Relaxed structures: Hf2Pt2S3Se5

In Hf2Pt2S3Se5, one Hf atom in 8 (site 2 of 2) was replaced by Sc, Zr or Ta. All runs used one cell of 48 atoms, in which the atoms and the lattice relaxed.

Hf2Pt2S3Se5 (P3m1), relaxed in HSE06+D3(BJ):
{"group": "P3m1", "cell": {"a": 3.638, "c": 21.98}, "sites": [["Hf", "1a", 0, 0, 0.4982], ["Hf", "1a", 0, 0, 0.992], ["Pt", "1a", 0, 0, 0.2497], ["Pt", "1a", 0, 0, 0.7552], ["S", "1b", "1/3", "2/3", 0.4344], ["S", "1b", "1/3", "2/3", 0.9284], ["S", "1c", "2/3", "1/3", 0.8084], ["Se", "1b", "1/3", "2/3", 0.19], ["Se", "1b", "1/3", "2/3", 0.6965], ["Se", "1c", "2/3", "1/3", 0.0658], ["Se", "1c", "2/3", "1/3", 0.3094], ["Se", "1c", "2/3", "1/3", 0.5719]]}

Sc substituting for Hf (site 2 of 2) in Hf2Pt2S3Se5 (P3m1), 1 in 8, relaxed in r2SCAN+D3(BJ):
{"group": "P3m1", "cell": {"a": 7.367, "c": 22.486}, "sites": [["Hf", "1a", 0, 0, 0.9913], ["Hf", "3d", 0.0004, 0.5002, 0.4987], ["Hf", "3d", 0.5, 0, 0.9913], ["Pt", "1a", 0, 0, 0.2541], ["Pt", "1a", 0, 0, 0.7511], ["Pt", "3d", 0.5, 0, 0.2541], ["Pt", "3d", 0.5, 0, 0.7511], ["S", "1b", "1/3", "2/3", 0.8037], ["S", "1c", "2/3", "1/3", 0.4368], ["S", "1c", "2/3", "1/3", 0.9298], ["S", "3d", 0.1667, 0.3333, 0.9298], ["S", "3d", 0.1695, 0.3389, 0.4372], ["S", "3d", 0.3334, 0.1667, 0.8036], ["Sc", "1a", 0, 0, 0.4982], ["Se", "1b", "1/3", "2/3", 0.063], ["Se", "1b", "1/3", "2/3", 0.3125], ["Se", "1b", "1/3", "2/3", 0.5708], ["Se", "1c", "2/3", "1/3", 0.1952], ["Se", "1c", "2/3", "1/3", 0.6935], ["Se", "3d", 0.1666, 0.3333, 0.6937], ["Se", "3d", 0.1667, 0.3333, 0.1953], ["Se", "3d", 0.3333, 0.1667, 0.063], ["Se", "3d", 0.3333, 0.1667, 0.3125], ["Se", "3d", 0.3351, 0.1676, 0.5696]]}

Sc substituting for Hf (site 2 of 2) in Hf2Pt2S3Se5 (P3m1), 1 in 8, relaxed in rVV10:
{"group": "P3m1", "cell": {"a": 7.497, "c": 22.442}, "sites": [["Hf", "1a", 0, 0, 0.991], ["Hf", "3d", 0.0004, 0.5002, 0.4985], ["Hf", "3d", 0.5, 0, 0.991], ["Pt", "1a", 0, 0, 0.2531], ["Pt", "1a", 0, 0, 0.7521], ["Pt", "3d", 0, 0.5, 0.2531], ["Pt", "3d", 0.5, 0, 0.7521], ["S", "1b", "1/3", "2/3", 0.8058], ["S", "1c", "2/3", "1/3", 0.4362], ["S", "1c", "2/3", "1/3", 0.9294], ["S", "3d", 0.1667, 0.3333, 0.9294], ["S", "3d", 0.1693, 0.3386, 0.4367], ["S", "3d", 0.3335, 0.1667, 0.8057], ["Sc", "1a", 0, 0, 0.4979], ["Se", "1b", "1/3", "2/3", 0.064], ["Se", "1b", "1/3", "2/3", 0.3132], ["Se", "1b", "1/3", "2/3", 0.5718], ["Se", "1c", "2/3", "1/3", 0.1927], ["Se", "1c", "2/3", "1/3", 0.6928], ["Se", "3d", 0.1666, 0.3332, 0.6931], ["Se", "3d", 0.1667, 0.3333, 0.1928], ["Se", "3d", 0.3333, 0.1666, 0.3132], ["Se", "3d", 0.3333, 0.1667, 0.064], ["Se", "3d", 0.3347, 0.1673, 0.5704]]}

Zr substituting for Hf (site 2 of 2) in Hf2Pt2S3Se5 (P3m1), 1 in 8, relaxed in r2SCAN+D3(BJ):
{"group": "P3m1", "cell": {"a": 7.353, "c": 22.998}, "sites": [["Hf", "1a", 0, 0, 0.9915], ["Hf", "3d", 0, 0.5, 0.9915], ["Hf", "3d", 0.0002, 0.5001, 0.4981], ["Pt", "1a", 0, 0, 0.2501], ["Pt", "1a", 0, 0, 0.7556], ["Pt", "3d", 0.5, 0, 0.7555], ["Pt", "3d", 0.5, 0, 0.2501], ["S", "1b", "1/3", "2/3", 0.8069], ["S", "1c", "2/3", "1/3", 0.4377], ["S", "1c", "2/3", "1/3", 0.9312], ["S", "3d", "1/6", 0.3333, 0.9312], ["S", "3d", 0.1685, 0.337, 0.4372], ["S", "3d", 0.3334, 0.1667, 0.807], ["Se", "1b", "1/3", "2/3", 0.0617], ["Se", "1b", "1/3", "2/3", 0.3077], ["Se", "1b", "1/3", "2/3", 0.5684], ["Se", "1c", "2/3", "1/3", 0.1926], ["Se", "1c", "2/3", "1/3", 0.699], ["Se", "3d", 0.1666, 0.3332, 0.699], ["Se", "3d", 0.1667, 0.3333, 0.1926], ["Se", "3d", 0.3333, 0.1667, 0.0617], ["Se", "3d", 0.3333, 0.1667, 0.3077], ["Se", "3d", 0.3349, 0.1675, 0.5684], ["Zr", "1a", 0, 0, 0.4977]]}

Zr substituting for Hf (site 2 of 2) in Hf2Pt2S3Se5 (P3m1), 1 in 8, relaxed in rVV10:
{"group": "P3m1", "cell": {"a": 7.476, "c": 22.917}, "sites": [["Hf", "1a", 0, 0, 0.991], ["Hf", "3d", 0, 0.5, 0.991], ["Hf", "3d", 0.0002, 0.5001, 0.498], ["Pt", "1a", 0, 0, 0.2499], ["Pt", "1a", 0, 0, 0.7557], ["Pt", "3d", 0.5, 0, 0.7556], ["Pt", "3d", 0.5, 0, 0.2499], ["S", "1b", "1/3", "2/3", 0.8084], ["S", "1c", "2/3", "1/3", 0.4373], ["S", "1c", "2/3", "1/3", 0.9303], ["S", "3d", "1/6", "1/3", 0.9303], ["S", "3d", 0.1683, 0.3366, 0.4368], ["S", "3d", 0.3334, 0.1667, 0.8084], ["Se", "1b", "1/3", "2/3", 0.0627], ["Se", "1b", "1/3", "2/3", 0.3093], ["Se", "1b", "1/3", "2/3", 0.5699], ["Se", "1c", "2/3", "1/3", 0.1906], ["Se", "1c", "2/3", "1/3", 0.6974], ["Se", "3d", 0.1666, 0.3332, 0.6974], ["Se", "3d", 0.1667, 0.3333, 0.1906], ["Se", "3d", 0.3333, 0.1667, 0.0627], ["Se", "3d", 0.3333, 0.1667, 0.3093], ["Se", "3d", 0.3347, 0.1673, 0.5699], ["Zr", "1a", 0, 0, 0.4977]]}

Zr substituting for Hf (site 2 of 2) in Hf2Pt2S3Se5 (P3m1), 1 in 8, relaxed in HSE06+D3(BJ):
{"group": "P3m1", "cell": {"a": 7.278, "c": 21.972}, "sites": [["Hf", "1a", 0, 0, 0.992], ["Hf", "3d", 0.0001, 0.5001, 0.4982], ["Hf", "3d", 0.5, 0, 0.992], ["Pt", "1a", 0, 0, 0.2499], ["Pt", "1a", 0, 0, 0.7551], ["Pt", "3d", 0.5, 0, 0.755], ["Pt", "3d", 0.5, 0, 0.2499], ["S", "1b", "1/3", "2/3", 0.8082], ["S", "1c", "2/3", "1/3", 0.4346], ["S", "1c", "2/3", "1/3", 0.9284], ["S", "3d", 0.1667, 0.3333, 0.9284], ["S", "3d", 0.1679, 0.3359, 0.4342], ["S", "3d", 0.3334, 0.1667, 0.8082], ["Se", "1b", "1/3", "2/3", 0.0658], ["Se", "1b", "1/3", "2/3", 0.3096], ["Se", "1b", "1/3", "2/3", 0.5721], ["Se", "1c", "2/3", "1/3", 0.1902], ["Se", "1c", "2/3", "1/3", 0.6964], ["Se", "3d", 0.1666, 0.3332, 0.6964], ["Se", "3d", 0.1667, 0.3334, 0.1902], ["Se", "3d", 0.3333, 0.1666, 0.3096], ["Se", "3d", 0.3333, 0.1667, 0.0658], ["Se", "3d", 0.3342, 0.1671, 0.5721], ["Zr", "1a", 0, 0, 0.4978]]}

Ta substituting for Hf (site 2 of 2) in Hf2Pt2S3Se5 (P3m1), 1 in 8, relaxed in r2SCAN+D3(BJ):
{"group": "P3m1", "cell": {"a": 7.312, "c": 23.02}, "sites": [["Hf", "1a", 0, 0, 0.9916], ["Hf", "3d", 0, 0.5, 0.9916], ["Hf", "3d", 0.0002, 0.5001, 0.4974], ["Pt", "1a", 0, 0, 0.2508], ["Pt", "1a", 0, 0, 0.755], ["Pt", "3d", 0.0001, 0.5, 0.251], ["Pt", "3d", 0.5, 0, 0.7549], ["S", "1b", "1/3", "2/3", 0.8067], ["S", "1c", "2/3", "1/3", 0.4365], ["S", "1c", "2/3", "1/3", 0.9309], ["S", "3d", 0.1614, 0.3227, 0.4376], ["S", "3d", 0.1667, 0.3333, 0.9309], ["S", "3d", 0.3334, 0.1667, 0.8068], ["Se", "1b", "1/3", "2/3", 0.062], ["Se", "1b", "1/3", "2/3", 0.3091], ["Se", "1b", "1/3", "2/3", 0.5678], ["Se", "1c", "2/3", "1/3", 0.193], ["Se", "1c", "2/3", "1/3", 0.6979], ["Se", "3d", 0.1666, 0.3331, 0.6979], ["Se", "3d", 0.1668, 0.3336, 0.1929], ["Se", "3d", 0.3278, 0.1639, 0.568], ["Se", "3d", 0.3329, 0.1664, 0.3089], ["Se", "3d", 0.3333, 0.1667, 0.062], ["Ta", "1a", 0, 0, 0.4994]]}

Ta substituting for Hf (site 2 of 2) in Hf2Pt2S3Se5 (P3m1), 1 in 8, relaxed in rVV10:
{"group": "P3m1", "cell": {"a": 7.438, "c": 22.954}, "sites": [["Hf", "1a", 0, 0, 0.9911], ["Hf", "3d", 0, 0.5, 0.9911], ["Hf", "3d", 0.0004, 0.5002, 0.4972], ["Pt", "1a", 0, 0, 0.2506], ["Pt", "1a", 0, 0, 0.7552], ["Pt", "3d", 0.0001, 0.5, 0.2508], ["Pt", "3d", 0.5, 0.0001, 0.7551], ["S", "1b", "1/3", "2/3", 0.8081], ["S", "1c", "2/3", "1/3", 0.436], ["S", "1c", "2/3", "1/3", 0.9301], ["S", "3d", 0.1614, 0.3229, 0.4369], ["S", "3d", 0.1667, 0.3333, 0.9301], ["S", "3d", 0.3334, 0.1667, 0.8082], ["Se", "1b", "1/3", "2/3", 0.0629], ["Se", "1b", "1/3", "2/3", 0.3107], ["Se", "1b", "1/3", "2/3", 0.5691], ["Se", "1c", "2/3", "1/3", 0.1913], ["Se", "1c", "2/3", "1/3", 0.6964], ["Se", "3d", 0.1666, 0.3331, 0.6964], ["Se", "3d", 0.1668, 0.3336, 0.1911], ["Se", "3d", 0.3281, 0.1641, 0.5694], ["Se", "3d", 0.3328, 0.1664, 0.3105], ["Se", "3d", 0.3333, 0.1667, 0.063], ["Ta", "1a", 0, 0, 0.4995]]}
